Relaxed structures: In4AlP3As2

One point defect at a time was put into In4AlP3As2: Al-on-P antisite (next to 4 In); P vacancy (next to 2 Al and 2 In); Al-on-As antisite. The perfect cell has 30 atoms. Its lattice was held, and the atoms relaxed.

In4AlP3As2 (Imm2), relaxed in r2SCAN:
{"group": "Imm2", "cell": {"a": 4.16, "b": 20.875, "c": 5.9}, "sites": [["Al", "2b", 0, 0.5, 0.0044], ["As", "4d", 0, 0.4049, 0.76], ["In", "4d", 0, 0.0965, 0.9901], ["In", "4d", 0, 0.2994, 0.0065], ["P", "2a", 0, 0, 0.7186], ["P", "4d", 0, 0.1997, 0.7568]]}

A neutral Al-on-P antisite (next to 4 In) in In4AlP3As2 (Imm2), 30-atom cell, relaxed in r2SCAN:
30
Lattice="-4.1598 0 -5.9002 8.32 0 -5.9005 -2.0799 -10.4377 -2.9501" pbc="T T T"
Al 2.074 -10.436 -14.713
In 0.017 -8.427 -11.847
As -2.091 -8.557 -10.306
P 2.159 -4.164 -10.259
As 2.087 -8.437 -10.246
In -2.095 -6.372 -8.889
In 2.089 -2.014 -8.873
Al 2.095 -10.423 -8.811
In 6.239 -6.265 -8.815
In 2.087 -6.238 -8.777
P -4.165 -10.433 -7.558
P -0.003 -10.345 -7.588
P -4.159 -6.284 -7.351
P -0.038 -6.253 -7.359
P 4.178 -6.27 -7.312
As -0.023 -2.007 -7.312
As 4.178 -1.984 -7.286
In -4.169 -8.422 -5.953
In -0.012 -8.381 -5.966
In -4.147 -4.185 -5.911
In -0.107 -4.205 -5.857
Al -0.005 -0.039 -5.864
In 4.277 -4.193 -5.83
P 6.248 -0.005 -4.588
As -2.085 -8.46 -4.371
P -2.146 -4.169 -4.358
Al 2.067 -4.159 -4.382
In 2.084 -1.908 -3.069
In -2.077 -2.004 -3.007
As 0.008 -1.965 -1.427

A neutral Al-on-P antisite (next to 4 In) in In4AlP3As2 (Imm2), 30-atom cell, relaxed in PBEsol (doubtful: it relaxed to a cell whose proportions differ from the given one's by over 8%):
30
Lattice="-4.1477 0 -5.8723 8.2966 0 -5.8732 -2.0738 -10.3951 -2.9361" pbc="T T T"
In 0.018 -8.39 -11.793
Al 4.143 0 -11.704
As -2.085 -8.519 -10.261
As 2.081 -8.398 -10.197
P 2.153 -4.145 -10.211
Al 2.093 -10.383 -8.764
In -2.095 -6.344 -8.843
In 6.219 -6.237 -8.773
In 2.085 -2.006 -8.831
In 2.082 -6.208 -8.733
P -0.001 -10.299 -7.552
P -4.152 -10.39 -7.522
P -4.149 -6.26 -7.318
P -0.041 -6.226 -7.332
P 4.165 -6.243 -7.279
As -0.022 -2.008 -7.279
As 4.17 -1.984 -7.253
In -4.16 -8.388 -5.926
In -0.012 -8.342 -5.941
In -4.135 -4.172 -5.881
In -0.107 -4.195 -5.83
In 4.264 -4.18 -5.801
Al -0.004 -0.042 -5.831
P 6.232 -0.005 -4.561
As -2.079 -8.422 -4.355
Al 2.061 -4.137 -4.363
P -2.138 -4.152 -4.339
In 2.081 -1.893 -3.053
In -2.07 -1.995 -2.996
As 0.011 -1.964 -1.425

A neutral P vacancy (next to 2 Al and 2 In) in In4AlP3As2 (Imm2), 30-atom cell, spin-polarized, relaxed in r2SCAN:
29
Lattice="-4.1598 0 -5.9002 8.32 0 -5.9005 -2.0799 -10.4377 -2.9501" pbc="T T T"
In 0.03 -8.832 -12.108
In 4.167 -4.201 -11.699
As -1.992 -8.48 -10.32
As 2.032 -8.414 -10.285
P 2.07 -4.034 -10.259
In 2.11 -1.605 -9.158
In -2.075 -6.287 -8.825
In 2.078 -6.16 -8.798
In 6.247 -6.237 -8.749
As 0.088 -1.958 -7.37
P 4.15 -6.404 -7.309
P -4.133 -6.281 -7.288
P -0.008 -6.251 -7.327
As 4.112 -2.024 -7.335
Al 3.72 0 -6.097
In -4.132 -8.429 -5.891
In 0.028 -8.384 -5.912
In 0.005 -4.151 -5.875
Al -0.026 0 -5.904
In 4.157 -4.277 -5.847
Al -3.998 0 -5.808
P -2.004 0 -4.539
P 1.977 0 -4.535
P 2.071 -4.186 -4.377
As -2.056 -8.456 -4.288
P -2.053 -4.157 -4.338
In 2.108 -2.053 -2.962
In -2.052 -2.008 -2.941
As 0.024 -1.981 -1.338

A neutral P vacancy (next to 2 Al and 2 In) in In4AlP3As2 (Imm2), 30-atom cell, spin-polarized, relaxed in PBEsol (doubtful: it relaxed to a cell whose proportions differ from the given one's by over 8%):
29
Lattice="-4.1477 0 -5.8723 8.2966 0 -5.8732 -2.0738 -10.3951 -2.9361" pbc="T T T"
In 0.045 -8.792 -12.102
In 4.16 -4.197 -11.648
Al 4.257 0 -11.584
As -1.958 -8.444 -10.296
As 2.009 -8.378 -10.252
P 2.062 -4.027 -10.223
In 2.119 -1.604 -9.166
In -2.061 -6.262 -8.79
In 2.061 -6.141 -8.76
In 6.234 -6.198 -8.712
As 0.116 -1.951 -7.359
P 4.136 -6.368 -7.287
P -4.114 -6.264 -7.262
P -0.012 -6.236 -7.285
As 4.082 -2.017 -7.316
Al 3.752 0 -6.021
In -4.119 -8.396 -5.854
In 0.023 -8.362 -5.866
In 0.013 -4.133 -5.853
Al -0.023 0 -5.883
In 4.135 -4.255 -5.824
P -2.002 0 -4.51
P 1.963 0 -4.5
P 2.062 -4.159 -4.348
P -2.041 -4.131 -4.325
As -2.06 -8.427 -4.243
In -2.046 -1.999 -2.918
In 2.096 -2.033 -2.93
As 0.014 -1.968 -1.307

A neutral Al-on-As antisite in In4AlP3As2 (Imm2), 30-atom cell, relaxed in r2SCAN:
30
Lattice="-4.1598 0 -5.9002 8.32 0 -5.9005 -2.0799 -10.4377 -2.9501" pbc="T T T"
In -0.029 -8.451 -11.884
In 4.149 -8.395 -11.808
P 2.087 -4.21 -10.374
As 2.039 -8.434 -10.286
As -2.064 -8.421 -10.231
In 1.966 -2.042 -9.07
Al 2.051 -10.426 -8.878
Al -6.218 -10.433 -8.828
In 6.241 -6.274 -8.773
In -2.036 -6.24 -8.758
In 2.047 -6.241 -8.823
Al -2.133 -10.339 -8.727
P 0.005 -10.387 -7.574
P 4.146 -10.427 -7.644
P -4.2 -10.414 -7.481
P 4.129 -6.298 -7.357
As 4.055 -1.996 -7.361
P -4.139 -6.278 -7.326
P 0.023 -6.295 -7.282
Al 0.036 -1.969 -7.198
In 0.032 -8.427 -5.919
In -4.095 -4.197 -5.863
In 4.133 -4.214 -5.904
In 0.011 -4.181 -5.845
As -2.064 -8.453 -4.357
P 2.108 -4.211 -4.363
P -2.064 -4.204 -4.33
In 2.169 -1.999 -3.13
In -2.077 -2.035 -2.983
As 0.096 -1.989 -1.427

A neutral Al-on-As antisite in In4AlP3As2 (Imm2), 30-atom cell, relaxed in PBEsol (doubtful: it relaxed to a cell whose proportions differ from the given one's by over 8%):
30
Lattice="-4.1477 0 -5.8723 8.2966 0 -5.8732 -2.0738 -10.3951 -2.9361" pbc="T T T"
In -0.024 -8.417 -11.832
In 4.135 -8.358 -11.754
P 2.086 -4.19 -10.324
As -2.056 -8.394 -10.19
As 2.033 -8.394 -10.233
In 1.973 -2.032 -9.016
Al -6.201 -10.393 -8.785
Al 2.049 -10.389 -8.826
In 2.044 -6.208 -8.779
Al -2.128 -10.305 -8.672
In -2.034 -6.215 -8.729
In 6.222 -6.242 -8.734
P 4.139 -10.385 -7.601
P 0.005 -10.352 -7.531
P -4.191 -10.373 -7.441
P -4.128 -6.254 -7.299
P 0.019 -6.263 -7.256
P 4.118 -6.27 -7.321
As 4.052 -1.994 -7.328
Al 0.042 -1.961 -7.181
In 0.031 -8.393 -5.899
In 4.126 -4.195 -5.871
In -4.088 -4.181 -5.84
In 0.005 -4.171 -5.815
P 2.096 -4.186 -4.351
As -2.058 -8.41 -4.342
P -2.06 -4.18 -4.318
In 2.165 -1.996 -3.093
In -2.073 -2.026 -2.965
As 0.088 -1.986 -1.426
